Orthorhombic Be2ZnF6 from first principles

Be2ZnF6 was derived from BeF2 (P6222) by replacing 33.3% of the Be by Zn in an ordered pattern.

We optimised the atoms and lattice with plane-wave r2SCAN in VASP, keeping the symmetry. We then ran the hybrid HSE06@PBE (GPAW) on the result. For comparison we relaxed it with PBEsol (Quantum ESPRESSO) and the machine-learned potential SevenNet-l3i5+D3(BJ).

Computing times, on virtual CPUs of a shared server
Method | k-points | One run
r2SCAN (VASP) | 6×6×5 | not given
r2SCAN (GPAW) | 6×6×5 | 27 min on 4 CPUs
PBEsol (Quantum ESPRESSO) | 6×6×5 | not given
GLLB-SC (GPAW) | 6×6×5 | 3.6 min on 2 CPUs
HSE06@PBE (GPAW) | 4×4×3 | 10 min on 2 CPUs
SevenNet-l3i5+D3(BJ) | n/a | 1.2 s on 1 CPU
One run is the wall time to compute the 9-atom cell from scratch, at fixed geometry with those k-points, plus any analysis of its bands, orbitals and charges, which differs between methods.

The crystal is orthorhombic (C222). Its primitive cell in extended XYZ format, in Å:
9
Lattice="5.303 0.1751 0 -2.4998 4.3298 0 0 0 5.7119" pbc="T T T"
Zn -1.25 2.165 3.808
Be 2.651 0.088 0.051
Be 1.402 2.252 1.853
F 2.549 2.785 2.737
F -0.884 3.69 4.879
F 3.687 0.815 4.879
F 1.913 1.105 0.952
F 0.89 3.4 0.952
F 0.254 1.72 2.737

Be has 4 F at 1.54 to 1.55 Å; Zn has 4 F at 1.90 Å.

Property | Method and value
Band gap (eV) | r2SCAN gives 6.65, HSE06@PBE gives 8.40, PBEsol gives 5.98
Formation energy (eV/atom) | r2SCAN gives −3.135, PBEsol gives −2.889, SevenNet-l3i5+D3(BJ) gives −2.898
Volume per atom (Å³) | r2SCAN gives 14.85, PBEsol gives 15.05, SevenNet-l3i5+D3(BJ) gives 15.01
Harmonic-mean electron mass (m_e) | r2SCAN gives 0.768, PBEsol gives 0.790
Harmonic-mean hole mass (m_e) | r2SCAN gives 3.82, PBEsol gives 3.67

In r2SCAN the gap is indirect; the valence edge is mainly F p and Zn d; the conduction edge is mainly Zn s and F s. GLLB-SC in the program GPAW disagrees on the band gap, giving 10.87 eV.

At 0 K, SevenNet-l3i5+D3(BJ) finds it unstable, with imaginary vibration at the zone centre (down to 76i cm⁻¹).